Relaxed structures: Ta2VRh

In Ta2VRh, every Ta atom was replaced by Nb or Mo. Each began in the structure of Ta2VRh, and the atoms and the lattice relaxed within its symmetry.

Ta2VRh (P4/mmm), relaxed in PBEsol (our DFT code):
{"group": "P4/mmm", "cell": {"a": 3.134, "c": 6.265}, "sites": [["Rh", "1d", 0.5, 0.5, 0.5], ["Ta", "2g", 0, 0, 0.2414], ["V", "1c", 0.5, 0.5, 0]]}

Ta2VRh (P4/mmm), relaxed in rVV10 (VASP):
{"group": "P4/mmm", "cell": {"a": 3.189, "c": 6.396}, "sites": [["Rh", "1d", 0.5, 0.5, 0.5], ["Ta", "2g", 0, 0, 0.2404], ["V", "1c", 0.5, 0.5, 0]]}

Ta2VRh (P4/mmm), relaxed in OFR2 (VASP):
{"group": "P4/mmm", "cell": {"a": 3.139, "c": 6.284}, "sites": [["Rh", "1d", 0.5, 0.5, 0.5], ["Ta", "2g", 0, 0, 0.2415], ["V", "1c", 0.5, 0.5, 0]]}

Ta2VRh (P4/mmm), relaxed in rSCAN (VASP):
{"group": "P4/mmm", "cell": {"a": 3.149, "c": 6.318}, "sites": [["Rh", "1d", 0.5, 0.5, 0.5], ["Ta", "2g", 0, 0, 0.2408], ["V", "1c", 0.5, 0.5, 0]]}

Nb2VRh (P4/mmm), relaxed in PBEsol (our DFT code):
{"group": "P4/mmm", "cell": {"a": 3.135, "c": 6.261}, "sites": [["Nb", "2g", 0, 0, 0.2409], ["Rh", "1d", 0.5, 0.5, 0.5], ["V", "1c", 0.5, 0.5, 0]]}

Nb2VRh (P4/mmm), relaxed in rVV10 (VASP):
{"group": "P4/mmm", "cell": {"a": 3.198, "c": 6.409}, "sites": [["Nb", "2g", 0, 0, 0.2401], ["Rh", "1d", 0.5, 0.5, 0.5], ["V", "1c", 0.5, 0.5, 0]]}

Nb2VRh (P4/mmm), relaxed in OFR2 (VASP):
{"group": "P4/mmm", "cell": {"a": 3.142, "c": 6.277}, "sites": [["Nb", "2g", 0, 0, 0.2413], ["Rh", "1d", 0.5, 0.5, 0.5], ["V", "1c", 0.5, 0.5, 0]]}

Nb2VRh (P4/mmm), relaxed in rSCAN (VASP):
{"group": "P4/mmm", "cell": {"a": 3.153, "c": 6.313}, "sites": [["Nb", "2g", 0, 0, 0.2406], ["Rh", "1d", 0.5, 0.5, 0.5], ["V", "1c", 0.5, 0.5, 0]]}

Mo2VRh (P4/mmm), unstable to distortion according to a learned potential, relaxed in PBEsol (our DFT code):
{"group": "P4/mmm", "cell": {"a": 3.042, "c": 6.175}, "sites": [["Mo", "2g", 0, 0, 0.2329], ["Rh", "1d", 0.5, 0.5, 0.5], ["V", "1c", 0.5, 0.5, 0]]}

Mo2VRh (P4/mmm), unstable to distortion according to a learned potential, relaxed in rVV10 (VASP):
{"group": "P4/mmm", "cell": {"a": 3.095, "c": 6.316}, "sites": [["Mo", "2g", 0, 0, 0.2324], ["Rh", "1d", 0.5, 0.5, 0.5], ["V", "1c", 0.5, 0.5, 0]]}

Mo2VRh (P4/mmm), unstable to distortion according to a learned potential, relaxed in OFR2 (VASP):
{"group": "P4/mmm", "cell": {"a": 3.048, "c": 6.203}, "sites": [["Mo", "2g", 0, 0, 0.2336], ["Rh", "1d", 0.5, 0.5, 0.5], ["V", "1c", 0.5, 0.5, 0]]}

Mo2VRh (P4/mmm), unstable to distortion according to a learned potential, relaxed in rSCAN (VASP):
{"group": "P4/mmm", "cell": {"a": 3.057, "c": 6.233}, "sites": [["Mo", "2g", 0, 0, 0.2328], ["Rh", "1d", 0.5, 0.5, 0.5], ["V", "1c", 0.5, 0.5, 0]]}

Mo2VRh (P4/mmm), held on the lattice of Ta2VRh, relaxed in r2SCAN (our DFT code):
{"group": "P4/mmm", "cell": {"a": 3.148, "c": 6.312}, "sites": [["Mo", "2g", 0, 0, 0.2329], ["Rh", "1d", 0.5, 0.5, 0.5], ["V", "1c", 0.5, 0.5, 0]]}

Mo2VRh (P4/mmm), held on the lattice of Ta2VRh, relaxed in PBEsol (our DFT code):
{"group": "P4/mmm", "cell": {"a": 3.134, "c": 6.265}, "sites": [["Mo", "2g", 0, 0, 0.2328], ["Rh", "1d", 0.5, 0.5, 0.5], ["V", "1c", 0.5, 0.5, 0]]}

Mo2VRh (P4/mmm), held on the lattice of Ta2VRh, relaxed in rVV10 (VASP):
{"group": "P4/mmm", "cell": {"a": 3.189, "c": 6.396}, "sites": [["Mo", "2g", 0, 0, 0.2318], ["Rh", "1d", 0.5, 0.5, 0.5], ["V", "1c", 0.5, 0.5, 0]]}

Mo2VRh (P4/mmm), held on the lattice of Ta2VRh, relaxed in OFR2 (VASP):
{"group": "P4/mmm", "cell": {"a": 3.139, "c": 6.284}, "sites": [["Mo", "2g", 0, 0, 0.2335], ["Rh", "1d", 0.5, 0.5, 0.5], ["V", "1c", 0.5, 0.5, 0]]}

Mo2VRh (P4/mmm), held on the lattice of Ta2VRh, relaxed in rSCAN (VASP):
{"group": "P4/mmm", "cell": {"a": 3.149, "c": 6.318}, "sites": [["Mo", "2g", 0, 0, 0.2325], ["Rh", "1d", 0.5, 0.5, 0.5], ["V", "1c", 0.5, 0.5, 0]]}
